Cd2Hg2Se2STe (Pm)

This crystal was derived from Cd2Hg2Se3Te (Pm; itself made from CdSe by substitution) by replacing 33.3% of the Se by S in an ordered pattern.

We optimised the atoms and lattice with plane-wave r2SCAN in our DFT code, keeping the symmetry. We then ran the hybrid HSE06 (PySCF) on the result. For comparison we relaxed it with PBEsol (our DFT code) and the machine-learned potential PET-MAD-S 1.6.

Computing times, on virtual CPUs of a shared Intel Xeon server
Method | k-points | One run
r2SCAN (our DFT code) | 3×5×3 | 1.8 min on 1 CPU
r2SCAN (VASP) | 3×5×3 | not given
PBEsol (our DFT code) | 3×5×3 | 57 s on 1 CPU
r2SCAN+D3(BJ) (GPAW) | 3×5×3 | not given
HSE06 (PySCF) | 2×3×2 | not given
B3PW91 (PySCF) | 2×3×2 | not given
PET-MAD-S 1.6 | n/a | under 1 s on 1 CPU
One run is the wall time to compute the 8-atom cell from scratch, at fixed geometry with those k-points, plus any analysis of its bands, orbitals and charges, which differs between methods.

Spin-orbit coupling is left out of the properties listed below, though the crystal holds Hg and Te. The formation energy's elemental references include the S8 molecule. A review of the runs doubts the band gap from B3PW91 (PySCF), as the run may have ended in a false, metastable or unconverged electronic or spin state.

The crystal is monoclinic (Pm). Its primitive cell in extended XYZ format, in Å:
8
Lattice="7.1599 0 0.0043 0 4.3834 0 0.0046 0 7.5767" pbc="T T T"
S 0.824 2.192 1.333
Se 0.883 0 5.022
Se 4.474 0 2.46
Cd 0.214 2.192 6.404
Cd 0.002 0 2.478
Te 4.534 2.192 6.353
Hg 3.398 2.192 1.333
Hg 3.564 0 4.935

At 0 K, r2SCAN finds no imaginary vibration at the zone centre, though vdW-DF2 in the program VASP finds a vibration that is very soft or unstable.

Band gap (eV): r2SCAN gives 0.02, HSE06 gives 0.20, PBEsol gives 0.00
Formation energy (eV/atom): r2SCAN gives −0.465, PBEsol gives −0.349, PET-MAD-S 1.6 gives −0.476
Volume per atom (Å³): r2SCAN gives 29.72, PBEsol gives 28.95, PET-MAD-S 1.6 gives 29.79
Bulk modulus (GPa): PBEsol gives 50
Shear modulus (GPa): PBEsol gives 14
Debye temperature from elasticity (K): PBEsol gives 157

The r2SCAN gap is so narrow that the bands may be crossed or inverted. VdW-DF2 in the program VASP disagrees on the volume per atom, giving 33.72 Å³. The force field Stillinger-Weber disagrees on the Debye temperature from elasticity, giving 202 K.